Computed properties of Hf5CB4 (R-3m)

This crystal was derived from Hf5CN4 (R-3m; itself made from Ti5CN4 by substitution) by replacing N by B.

The geometry is from PBEsol (Quantum ESPRESSO, 45 Ry cutoff) under symmetry constraints. Values from the machine-learned potential MACE-MPA-0 follow a separate relaxation.

Computing times, on virtual CPUs of a shared server
Method | k-points | One run
PBEsol (Quantum ESPRESSO) | 11×11×11 | 5 min on 8 CPUs
MACE-MPA-0 | n/a | under 1 s on 1 CPU
One run is the wall time to compute the 10-atom cell from scratch, at fixed geometry with those k-points, plus any analysis of its bands, orbitals and charges, which differs between methods.

The formation energy's elemental references include diamond-cubic C. The density of states is a broadened average over interpolated bands, and can be 20% or more from the value at the Fermi level itself.

{"space_group": "R-3m (No. 166, hexagonal axes)", "abc_angstrom": [3.345, 3.345, 41.566], "angles": [90, 90, 120], "sites": [["C", "3b", 0, 0, 0.5], ["B", "6c", 0, 0, 0.1006], ["B", "6c", 0, 0, 0.2994], ["Hf", "6c", 0, 0, 0.4009], ["Hf", "3a", 0, 0, 0], ["Hf", "6c", 0, 0, 0.1975]]}

Property | PBEsol | MACE-MPA-0
Formation energy (eV/atom) | −0.544 | −0.535
Volume per atom (Å³) | 13.43 | 13.97
Bulk modulus (GPa) | n/a | 191
Density of states at E_F (states/eV per atom) | 0.48 | n/a

It has no band gap in PBEsol, and the states at the Fermi level are mainly Hf d and B p.

At 0 K, MACE-MPA-0 finds no imaginary vibration in a supercell of 40 atoms.